Relaxed structures: Na

The crystal structure of Na was changed from bcc to I-43d, C2/m or hcp. The composition was held, and the atoms and the lattice relaxed within each structure's symmetry.

Na (Im-3m), started as bcc, relaxed in PBEsol (VASP) (doubtful):
{"group": "Im-3m", "cell": {"a": 4.14}, "sites": [["Na", "2a", 0, 0, 0]]}

Na (Im-3m), started as bcc, relaxed in PBE (CP2K):
{"group": "Im-3m", "cell": {"a": 4.23}, "sites": [["Na", "2a", 0, 0, 0]]}

Na (C2/m), relaxed in PBEsol (VASP) (doubtful):
{"group": "C2/m", "cell": {"a": 6.28, "b": 3.71, "c": 9.339, "beta": 101.41}, "sites": [["Na", "2a", 0, 0, 0], ["Na", "4i", 0.2299, 0, 0.6668]]}

Na (P63/mmc), relaxed in PBE (CP2K):
{"group": "P6_3/mmc", "cell": {"a": 3.746, "c": 6.255}, "sites": [["Na", "2c", "1/3", "2/3", 0.25]]}
